Relaxed structures: PbSi7C8

A uniaxial stress strained PbSi7C8 along [0001]. Positive strain is tensile. Indices refer to the conventional cell of the ordered crystal (P3m1). The atoms and the rest of the lattice relaxed, so that the only stress is the imposed one.

PbSi7C8 (P3m1), -1% uniaxial strain along [0001], relaxed in PBE (VASP):
{"group": "P3m1", "cell": {"a": 3.174, "c": 20.733}, "sites": [["C", "1a", 0, 0, 0.0959], ["C", "1a", 0, 0, 0.5745], ["C", "1b", "1/3", "2/3", 0.337], ["C", "1b", "1/3", "2/3", 0.7367], ["C", "1b", "1/3", "2/3", 0.9756], ["C", "1c", "2/3", "1/3", 0.2161], ["C", "1c", "2/3", "1/3", 0.4571], ["C", "1c", "2/3", "1/3", 0.8555], ["Pb", "1b", "1/3", "2/3", 0.626], ["Si", "1a", 0, 0, 0.005], ["Si", "1a", 0, 0, 0.4864], ["Si", "1b", "1/3", "2/3", 0.2458], ["Si", "1b", "1/3", "2/3", 0.8848], ["Si", "1c", "2/3", "1/3", 0.1253], ["Si", "1c", "2/3", "1/3", 0.3662], ["Si", "1c", "2/3", "1/3", 0.7641]]}

PbSi7C8 (P3m1), -2% uniaxial strain along [0001], relaxed in PBE (VASP):
{"group": "P3m1", "cell": {"a": 3.178, "c": 20.524}, "sites": [["C", "1a", 0, 0, 0.0961], ["C", "1a", 0, 0, 0.5748], ["C", "1b", "1/3", "2/3", 0.3372], ["C", "1b", "1/3", "2/3", 0.7366], ["C", "1b", "1/3", "2/3", 0.9757], ["C", "1c", "2/3", "1/3", 0.2163], ["C", "1c", "2/3", "1/3", 0.4574], ["C", "1c", "2/3", "1/3", 0.8555], ["Pb", "1b", "1/3", "2/3", 0.6259], ["Si", "1a", 0, 0, 0.0048], ["Si", "1a", 0, 0, 0.4864], ["Si", "1b", "1/3", "2/3", 0.2457], ["Si", "1b", "1/3", "2/3", 0.8845], ["Si", "1c", "2/3", "1/3", 0.1251], ["Si", "1c", "2/3", "1/3", 0.3662], ["Si", "1c", "2/3", "1/3", 0.7638]]}

PbSi7C8 (P3m1), -3% uniaxial strain along [0001], relaxed in PBE (VASP):
{"group": "P3m1", "cell": {"a": 3.182, "c": 20.314}, "sites": [["C", "1a", 0, 0, 0.0962], ["C", "1a", 0, 0, 0.5751], ["C", "1b", "1/3", "2/3", 0.3375], ["C", "1b", "1/3", "2/3", 0.7366], ["C", "1b", "1/3", "2/3", 0.9758], ["C", "1c", "2/3", "1/3", 0.2165], ["C", "1c", "2/3", "1/3", 0.4577], ["C", "1c", "2/3", "1/3", 0.8556], ["Pb", "1b", "1/3", "2/3", 0.6258], ["Si", "1a", 0, 0, 0.0046], ["Si", "1a", 0, 0, 0.4863], ["Si", "1b", "1/3", "2/3", 0.2456], ["Si", "1b", "1/3", "2/3", 0.8842], ["Si", "1c", "2/3", "1/3", 0.1249], ["Si", "1c", "2/3", "1/3", 0.3661], ["Si", "1c", "2/3", "1/3", 0.7636]]}

PbSi7C8 (P3m1), -3% uniaxial strain along [0001], other dimensions held, relaxed in PBE (VASP):
{"group": "P3m1", "cell": {"a": 3.17, "c": 20.314}, "sites": [["C", "1a", 0, 0, 0.0962], ["C", "1a", 0, 0, 0.575], ["C", "1b", "1/3", "2/3", 0.3374], ["C", "1b", "1/3", "2/3", 0.7366], ["C", "1b", "1/3", "2/3", 0.9758], ["C", "1c", "2/3", "1/3", 0.2164], ["C", "1c", "2/3", "1/3", 0.4576], ["C", "1c", "2/3", "1/3", 0.8556], ["Pb", "1b", "1/3", "2/3", 0.626], ["Si", "1a", 0, 0, 0.0046], ["Si", "1a", 0, 0, 0.4862], ["Si", "1b", "1/3", "2/3", 0.2456], ["Si", "1b", "1/3", "2/3", 0.8843], ["Si", "1c", "2/3", "1/3", 0.1249], ["Si", "1c", "2/3", "1/3", 0.366], ["Si", "1c", "2/3", "1/3", 0.7637]]}
